Computed properties of CuZnP (F-43m)

CuZnP was built from LiZnP (F-43m) by replacing Li by Cu.

How was it computed?
The geometry is from PBEsol (VASP, 520 eV cutoff) under symmetry constraints. Values from the machine-learned potential PET-OMat-S and r2SCAN (GPAW) follow a separate relaxation.

Computing times, on virtual CPUs of a shared Intel Xeon server
Method | k-points | One run
PBEsol (VASP) | 11×11×11 | not given
r2SCAN (GPAW) | 11×11×11 | 72 s on 2 CPUs
PET-OMat-S | n/a | under 1 s on 1 CPU
One run is the wall time to compute the 3-atom cell from scratch, at fixed geometry with those k-points, plus any analysis of its bands, orbitals and charges, which differs between methods.

The formation energy's elemental references include orthorhombic P. The density of states is a broadened average over interpolated bands, and can be 20% or more from the value at the Fermi level itself.

Where are the atoms?
{"space_group": "F-43m (No. 216)", "abc_angstrom": [5.595, 5.595, 5.595], "angles": [90, 90, 90], "sites": [["Cu", "4d", 0.25, 0.25, 0.75], ["P", "4a", 0, 0, 0], ["Zn", "4c", 0.25, 0.25, 0.25]]}

What does the calculation predict?
Property | Method and value
Band gap (eV) | PBEsol gives 0.00, r2SCAN gives 0.12
Formation energy (eV/atom) | PBEsol gives −0.093, PET-OMat-S gives −0.081
Volume per atom (Å³) | PBEsol gives 14.60, PET-OMat-S gives 15.22, r2SCAN gives 14.91
Bulk modulus (GPa) | PBEsol gives 111, PET-OMat-S gives 89
Density of states at E_F (states/eV per atom) | PBEsol gives 0.06
Shear modulus (GPa) | PBEsol gives 37, PET-OMat-S gives 44
Debye temperature from elasticity (K) | PBEsol gives 337, PET-OMat-S gives 367
Highest phonon at Γ (cm⁻¹) | PBEsol gives 223, PET-OMat-S gives 214, r2SCAN gives 208

It has no band gap in PBEsol.

What is known of its stability?
At 0 K, PBEsol finds no imaginary vibration at the zone centre.